Relaxed structures: Eu2SO6

One point defect at a time was put into Eu2SO6: O vacancy (site 3 of 3); H interstitial. The perfect cell has 36 atoms. Its lattice was held, and the atoms relaxed.

Eu2SO6 (C2/c), spin-polarized, relaxed in PBEsol:
{"group": "C2/c", "cell": {"a": 13.558, "b": 4.195, "c": 8.132, "beta": 107.86}, "sites": [["Eu", "8f", 0.1703, 0.0093, 0.5845], ["O", "8f", 0.0009, 0.2349, 0.899], ["O", "8f", 0.0948, 0.3568, 0.297], ["O", "8f", 0.245, 0.4813, 0.1225], ["S", "4e", 0, 0.4446, 0.75]]}

Eu2SO6 (C2/c), spin-polarized, relaxed in r2SCAN:
{"group": "C2/c", "cell": {"a": 13.846, "b": 4.181, "c": 8.109, "beta": 107.41}, "sites": [["Eu", "8f", 0.1682, 0.0097, 0.0835], ["O", "8f", 0.0009, 0.2378, 0.3984], ["O", "8f", 0.0921, 0.3543, 0.7955], ["O", "8f", 0.2458, 0.4813, 0.6229], ["S", "4e", 0, 0.4477, 0.25]]}

A neutral O vacancy (site 3 of 3) in Eu2SO6 (C2/c), 36-atom cell, spin-polarized, relaxed in PBEsol:
35
Lattice="-6.779 2.0977 0.0315 0 8.3907 0 -4.3215 -2.0977 -7.7202" pbc="T T T"
Eu -8.961 0.083 -7.057
Eu -8.924 4.304 -7.101
O -4.473 3.052 -6.964
O -4.493 -1.079 -6.803
O -8.05 2.224 -6.838
O -8.029 6.421 -6.709
O -6.062 4.724 -6.206
O -6.006 0.656 -6.069
S -4.861 3.946 -5.838
S -4.933 -0.263 -5.632
O -3.734 4.825 -5.467
O -3.766 0.445 -5.057
O -8.621 4.29 -4.783
Eu -7.541 2.215 -4.665
O -5.211 3.08 -4.673
O -5.459 7.187 -4.602
O -8.652 8.642 -4.626
Eu -7.762 6.385 -4.452
Eu -3.532 2.184 -3.173
Eu -3.625 6.155 -3.227
O -5.908 1.155 -3.122
O -5.992 5.16 -3.123
O -2.638 4.176 -2.896
O -7.463 3.413 -2.28
O -7.206 7.693 -2.223
S -6.112 8.641 -1.96
S -6.305 4.3 -1.946
O -4.822 7.921 -1.725
O -5.109 3.499 -1.604
O -2.985 2.02 -0.961
O -2.924 6.37 -1.041
O -6.627 5.185 -0.798
O -6.435 9.466 -0.759
Eu -2.058 4.228 -0.678
Eu -1.999 8.406 -0.428

A neutral O vacancy (site 3 of 3) in Eu2SO6 (C2/c), 36-atom cell, spin-polarized, relaxed in r2SCAN:
35
Lattice="-6.9232 2.0904 -0.021 0 8.3617 0 -4.4734 -2.0904 -7.7513" pbc="T T T"
Eu -9.217 4.282 -7.158
Eu -9.238 0.083 -7.13
O -4.648 3.056 -6.992
O -4.649 -1.082 -6.856
O -8.254 2.214 -6.897
O -8.251 6.399 -6.749
O -6.215 4.719 -6.215
O -6.183 0.626 -6.143
S -5.017 3.944 -5.865
S -5.082 -0.249 -5.706
O -3.887 4.81 -5.51
O -3.931 0.505 -5.186
O -8.829 4.252 -4.823
Eu -7.696 2.2 -4.718
O -5.353 3.08 -4.707
O -5.569 7.192 -4.651
O -8.893 8.64 -4.681
Eu -7.906 6.356 -4.495
Eu -3.732 6.123 -3.257
O -6.033 1.129 -3.152
Eu -3.646 2.177 -3.212
O -6.135 5.147 -3.153
O -2.694 4.158 -2.921
O -7.578 3.401 -2.302
O -7.381 7.682 -2.278
S -6.436 4.291 -1.98
S -6.269 8.595 -1.998
O -5.014 7.843 -1.744
O -5.234 3.512 -1.64
O -3.007 6.356 -1.062
O -3.079 1.979 -1.013
O -6.762 5.177 -0.843
O -6.587 9.426 -0.812
Eu -2.09 4.206 -0.693
Eu -2.043 8.362 -0.43

A neutral H interstitial in Eu2SO6 (C2/c), 36-atom cell, spin-polarized, relaxed in PBEsol:
37
Lattice="-6.779 2.0977 0.0315 0 8.3907 0 -4.3215 -2.0977 -7.7202" pbc="T T T"
Eu -9.019 -0.159 -7.081
Eu -9.021 4.35 -7.104
O -4.612 -1.163 -6.981
O -4.616 3.02 -6.976
O -8.008 6.311 -6.764
O -8.284 2.101 -6.707
H -9.209 2.166 -6.317
O -6.109 0.589 -6.168
O -6.096 4.737 -6.13
S -4.963 -0.281 -5.833
S -4.933 3.893 -5.806
O -3.759 0.54 -5.503
O -3.737 4.709 -5.483
O -8.566 4.211 -4.807
O -8.558 8.398 -4.799
O -5.293 7.252 -4.663
O -5.254 3.014 -4.644
Eu -7.629 6.259 -4.48
Eu -7.594 2.071 -4.397
Eu -3.415 1.999 -3.226
Eu -3.423 6.188 -3.23
O -5.776 1.052 -3.068
O -5.775 5.249 -3.076
O -2.51 -0.141 -2.933
O -2.512 4.057 -2.922
O -7.306 3.542 -2.282
O -7.312 7.726 -2.297
S -6.137 4.378 -1.916
S -6.153 8.56 -1.927
O -4.981 7.74 -1.552
O -4.979 3.539 -1.545
O -3.017 1.948 -0.95
O -3.023 6.146 -0.937
O -6.512 5.266 -0.776
O -6.525 9.433 -0.774
Eu -2.121 4.084 -0.698
Eu -2.072 8.288 -0.688

A neutral H interstitial in Eu2SO6 (C2/c), 36-atom cell, spin-polarized, relaxed in r2SCAN:
37
Lattice="-6.9232 2.0904 -0.021 0 8.3617 0 -4.4734 -2.0904 -7.7513" pbc="T T T"
Eu -9.297 -0.168 -7.159
Eu -9.289 4.332 -7.186
O -4.755 -1.144 -7.006
O -4.772 3.023 -7.004
O -8.497 2.086 -6.766
O -8.241 6.282 -6.828
H -9.39 2.136 -6.36
O -6.252 0.591 -6.204
O -6.244 4.736 -6.168
S -5.106 -0.265 -5.865
S -5.09 3.893 -5.843
O -3.917 0.552 -5.526
O -3.9 4.7 -5.516
O -8.792 4.187 -4.877
O -8.794 8.37 -4.872
O -5.415 3.018 -4.69
O -5.441 7.235 -4.707
Eu -7.801 6.236 -4.535
Eu -7.779 2.07 -4.443
Eu -3.548 1.993 -3.261
Eu -3.549 6.165 -3.266
O -5.936 1.042 -3.113
O -5.923 5.22 -3.115
O -2.57 -0.139 -2.943
O -2.573 4.042 -2.942
O -7.45 3.53 -2.319
O -7.453 7.688 -2.346
S -6.281 4.355 -1.961
S -6.303 8.521 -1.981
O -5.132 3.517 -1.595
O -5.132 7.712 -1.61
O -3.105 1.946 -0.976
O -3.11 6.122 -0.961
O -6.645 5.242 -0.828
O -6.674 9.388 -0.833
Eu -2.135 4.07 -0.717
Eu -2.095 8.266 -0.691
